Relaxed structures: Ba5P4

In Ba5P4, a fraction x of the P atoms was replaced by Sb. Every composition used one cell of 18 atoms with 8 of these sites, and the atoms and the lattice relaxed.

Ba5P4 (Cmce), relaxed in MS-PBEl (VASP):
{"group": "Cmce", "cell": {"a": 16.724, "b": 8.438, "c": 8.528}, "sites": [["Ba", "4a", 0, 0, 0], ["Ba", "16g", 0.1475, 0.1661, 0.3391], ["P", "8d", 0.1959, 0, 0], ["P", "8f", 0, 0.0972, 0.5952]]}

Ba5P4 (Cmce), relaxed in r2SCAN+rVV10 (our DFT code):
{"group": "Cmce", "cell": {"a": 16.521, "b": 8.345, "c": 8.429}, "sites": [["Ba", "4a", 0, 0, 0], ["Ba", "16g", 0.1472, 0.1687, 0.3359], ["P", "8d", 0.1976, 0, 0], ["P", "8f", 0, 0.0976, 0.596]]}

Ba10SbP7 (C2), relaxed in PBEsol (our DFT code):
{"group": "C2", "cell": {"a": 8.363, "b": 16.523, "c": 8.425, "beta": 91.26}, "sites": [["Ba", "2a", 0, 0.9978, 0], ["Ba", "2b", 0, 0.4988, 0.5], ["Ba", "4c", 0.1474, 0.6465, 0.8389], ["Ba", "4c", 0.1692, 0.1459, 0.6506], ["Ba", "4c", 0.1759, 0.8509, 0.6698], ["Ba", "4c", 0.1801, 0.3617, 0.8245], ["P", "2a", 0, 0.8029, 0], ["P", "2b", 0, 0.3045, 0.5], ["P", "2b", 0, 0.6957, 0.5], ["P", "4c", 0.0956, 0.9947, 0.4053], ["P", "4c", 0.0993, 0.4982, 0.0958], ["Sb", "2a", 0, 0.2044, 0]]}

Ba10SbP7 (C2), relaxed in r2SCAN+rVV10 (our DFT code):
{"group": "C2", "cell": {"a": 8.452, "b": 16.705, "c": 8.515, "beta": 91.2}, "sites": [["Ba", "2a", 0, 0.9975, 0], ["Ba", "2b", 0, 0.4987, 0.5], ["Ba", "4c", 0.1485, 0.6465, 0.8382], ["Ba", "4c", 0.1694, 0.1463, 0.651], ["Ba", "4c", 0.1756, 0.8509, 0.6695], ["Ba", "4c", 0.1792, 0.3609, 0.8254], ["P", "2a", 0, 0.803, 0], ["P", "2b", 0, 0.3048, 0.5], ["P", "2b", 0, 0.6956, 0.5], ["P", "4c", 0.095, 0.9953, 0.4055], ["P", "4c", 0.0986, 0.4985, 0.0956], ["Sb", "2a", 0, 0.2035, 0]]}

Ba5Sb2P2 (Cc), relaxed in PBEsol (our DFT code):
{"group": "Cc", "cell": {"a": 16.991, "b": 8.607, "c": 8.679, "beta": 90.84}, "sites": [["Ba", "4a", 0.1038, 0.437, 0.1804], ["Ba", "4a", 0.1045, 0.0662, 0.8222], ["Ba", "4a", 0.2458, 0.2756, 0.5109], ["Ba", "4a", 0.3957, 0.095, 0.8418], ["Ba", "4a", 0.4016, 0.4014, 0.1435], ["P", "4a", 0.055, 0.2523, 0.4978], ["P", "4a", 0.2455, 0.3518, 0.8965], ["Sb", "4a", 0.2466, 0.1409, 0.1103], ["Sb", "4a", 0.4516, 0.2496, 0.4967]]}

Ba5Sb2P2 (Cc), relaxed in MS-PBEl (VASP):
{"group": "Cc", "cell": {"a": 17.404, "b": 8.798, "c": 8.872, "beta": 90.65}, "sites": [["Ba", "4a", 0.1025, 0.4317, 0.1749], ["Ba", "4a", 0.1044, 0.0675, 0.826], ["Ba", "4a", 0.2453, 0.2739, 0.51], ["Ba", "4a", 0.3957, 0.0928, 0.8421], ["Ba", "4a", 0.4023, 0.3991, 0.1426], ["P", "4a", 0.0561, 0.2544, 0.499], ["P", "4a", 0.2471, 0.351, 0.8985], ["Sb", "4a", 0.2472, 0.1417, 0.109], ["Sb", "4a", 0.4495, 0.2521, 0.498]]}

Ba5Sb2P2 (Cc), relaxed in r2SCAN+rVV10 (our DFT code):
{"group": "Cc", "cell": {"a": 17.183, "b": 8.699, "c": 8.772, "beta": 90.72}, "sites": [["Ba", "4a", 0.1035, 0.4369, 0.18], ["Ba", "4a", 0.1039, 0.0662, 0.8225], ["Ba", "4a", 0.2457, 0.2728, 0.5102], ["Ba", "4a", 0.3964, 0.0947, 0.8421], ["Ba", "4a", 0.4012, 0.4028, 0.1453], ["P", "4a", 0.055, 0.2521, 0.4983], ["P", "4a", 0.2463, 0.353, 0.8961], ["Sb", "4a", 0.2466, 0.1428, 0.1084], ["Sb", "4a", 0.4515, 0.2497, 0.4972]]}

Ba5Sb3P (Cmc21), relaxed in PBEsol (our DFT code):
{"group": "Cmc2_1", "cell": {"a": 17.376, "b": 8.8, "c": 8.851}, "sites": [["Ba", "4a", 0, 0.2244, 0.0093], ["Ba", "8b", 0.1408, 0.4166, 0.3318], ["Ba", "8b", 0.1443, 0.0822, 0.6618], ["P", "4a", 0, 0.1484, 0.4002], ["Sb", "4a", 0, 0.3584, 0.6108], ["Sb", "8b", 0.1991, 0.2505, 0.9963]]}

Ba5Sb3P (Cmc21), relaxed in r2SCAN+rVV10 (our DFT code):
{"group": "Cmc2_1", "cell": {"a": 17.576, "b": 8.893, "c": 8.947}, "sites": [["Ba", "4a", 0, 0.2271, 0.0086], ["Ba", "8b", 0.1414, 0.416, 0.3326], ["Ba", "8b", 0.1446, 0.0818, 0.6621], ["P", "4a", 0, 0.1476, 0.3997], ["Sb", "4a", 0, 0.3565, 0.6093], ["Sb", "8b", 0.1986, 0.2507, 0.9965]]}

Ba5Sb4 (Cmce), relaxed in r2SCAN (our DFT code):
{"group": "Cmce", "cell": {"a": 17.933, "b": 9.115, "c": 9.162}, "sites": [["Ba", "4a", 0, 0, 0], ["Ba", "16g", 0.1464, 0.1687, 0.3354], ["Sb", "8d", 0.198, 0, 0], ["Sb", "8f", 0, 0.1124, 0.6122]]}

Ba5Sb4 (Cmce), relaxed in MS-PBEl (VASP):
{"group": "Cmce", "cell": {"a": 18.044, "b": 9.153, "c": 9.204}, "sites": [["Ba", "4a", 0, 0, 0], ["Ba", "16g", 0.1465, 0.1679, 0.3363], ["Sb", "8d", 0.1973, 0, 0], ["Sb", "8f", 0, 0.1121, 0.6119]]}

Ba5Sb4 (Cmce), relaxed in r2SCAN+rVV10 (our DFT code):
{"group": "Cmce", "cell": {"a": 17.789, "b": 9.056, "c": 9.102}, "sites": [["Ba", "4a", 0, 0, 0], ["Ba", "16g", 0.1462, 0.1697, 0.3342], ["Sb", "8d", 0.1987, 0, 0], ["Sb", "8f", 0, 0.1129, 0.6127]]}
